Tetragonal Rh6ZnAgGa4 from first principles

This crystal was built from Ir3ZnGa2 (P4/mmm) by replacing Ir by Rh, then replacing 50% of the Zn by Ag in an ordered pattern.

How was it computed?
r2SCAN: meta-GGA DFT (our DFT code), gave the structure
HSE06: hybrid DFT (our DFT code), relaxed for itself
PBEsol: plane-wave DFT (our DFT code), relaxed for itself

Computing times, on virtual CPUs of a shared AMD EPYC server
Method | k-points | One run
r2SCAN (our DFT code) | 8×8×8 | 1.8 min on 1 CPU
r2SCAN (VASP) | 8×8×8 | not given
PBEsol (our DFT code) | 8×8×8 | 79 s on 1 CPU
r2SCAN+SOC (our DFT code) | 8×8×8 | 94 s on 4 CPUs
HSE06 (our DFT code) | 8×8×8 | 53 s on 16 CPUs
One run is the wall time to compute the 12-atom cell from scratch, at fixed geometry with those k-points, plus any analysis of its bands, orbitals and charges, which differs between methods.

HSE06 tends to make a metal's bands too wide and its moments too large, so a GGA is often nearer to measurement. The density of states is a broadened average over interpolated bands, and can be 20% or more from the value at the Fermi level itself.

Where are the atoms?
data_Rh6ZnAgGa4
_symmetry_space_group_name_H-M 'I4/mmm'
_symmetry_Int_Tables_number 139
_cell_length_a 4.239
_cell_length_b 4.239
_cell_length_c 18.488
_cell_angle_alpha 90
_cell_angle_beta 90
_cell_angle_gamma 90
loop_
_atom_site_label
_atom_site_fract_x
_atom_site_fract_y
_atom_site_fract_z
Ag1 0 0 0.5
Zn1 0 0 0
Ga1 0 0 0.3335
Ga2 0 0 0.1669
Rh1 0 0.5 0.25
Rh2 0 0.5 0.092

What is known of its stability?
At 0 K, r2SCAN finds no imaginary vibration at the zone centre. Its r2SCAN energy of mixing from Rh3ZnGa2 and Rh3AgGa2 in the P4/mmm structure is +19 meV/atom.

What does the calculation predict?
Formation energy (eV/atom): r2SCAN gives −0.562, HSE06 gives −0.727, PBEsol gives −0.534
Volume per atom (Å³): r2SCAN gives 13.84, HSE06 gives 13.84, PBEsol gives 13.67
Bulk modulus (GPa): PBEsol gives 202
Density of states within 0.4 eV of E_F (states/eV per atom): r2SCAN gives 0.32, HSE06 gives 0.25, PBEsol gives 0.35
Shear modulus (GPa): PBEsol gives 82
Debye temperature from elasticity (K): PBEsol gives 384

It has no band gap in r2SCAN, and the states at the Fermi level are mainly Rh d. It has none in HSE06 either.